Relaxed structures: WO2F2

One point defect at a time was put into a sheet of WO2F2: O vacancy; W vacancy; F vacancy. The perfect cell has 20 atoms. Its lattice was held, and the atoms relaxed.

A sheet of WO2F2, relaxed in PBEsol (GPAW):
20
Lattice="7.7028 0.0079 0 -0.0257 7.7028 0 0 0 16.6967" pbc="T T F"
F 0.931 2.911 6.534
F 4.783 2.915 6.534
F 0.919 6.763 6.534
F 4.77 6.767 6.534
O 1.048 0.892 8.348
O 4.899 0.896 8.348
W 1.196 2.648 8.348
W 5.048 2.652 8.348
O 2.951 2.804 8.348
O 6.802 2.808 8.348
O 1.035 4.744 8.348
O 4.886 4.747 8.348
W 1.183 6.499 8.348
W 5.035 6.503 8.348
O 2.938 6.655 8.348
O 6.79 6.659 8.348
F 0.931 2.911 10.163
F 4.783 2.915 10.163
F 0.919 6.763 10.163
F 4.77 6.767 10.163

A neutral O vacancy in a sheet of WO2F2, 20-atom cell, spin-polarized, relaxed in PBEsol (GPAW):
19
Lattice="7.7028 0.0079 0 -0.0257 7.7028 0 0 0 16.6967" pbc="T T F"
F 1.004 6.928 6.379
F 0.905 2.367 6.571
F 4.788 2.82 6.659
F 4.975 6.637 6.757
O 1.057 4.608 8.093
W 0.958 6.465 8.145
O 2.921 2.682 8.42
W 1.135 2.797 8.367
O 4.886 0.78 8.523
W 4.996 2.59 8.487
O 6.802 2.696 8.45
O 4.865 4.656 8.55
F 1.053 0.755 8.59
O 2.871 6.514 8.601
W 4.75 6.452 8.585
O 6.921 6.506 8.578
F 0.931 2.827 10.221
F 4.76 2.799 10.314
F 4.978 6.663 10.404

A neutral F vacancy in a sheet of WO2F2, 20-atom cell, spin-polarized, relaxed in PBEsol (GPAW):
19
Lattice="7.7028 0.0079 0 -0.0257 7.7028 0 0 0 16.6967" pbc="T T F"
F 4.779 2.95 6.476
F 0.884 6.767 6.476
F 4.774 6.762 6.477
O 4.955 0.925 8.28
W 5.004 2.725 8.297
O 6.88 2.815 8.308
O 1.028 4.666 8.308
O 4.927 4.75 8.33
W 1.11 6.542 8.297
O 2.91 6.599 8.28
W 4.976 6.561 8.309
O 6.787 6.618 8.33
O 1.048 0.941 8.362
O 2.903 2.804 8.362
W 1.119 2.724 8.681
F 4.817 2.877 10.136
F 0.956 6.729 10.136
F 4.726 6.81 10.13
F 1.096 2.747 10.484
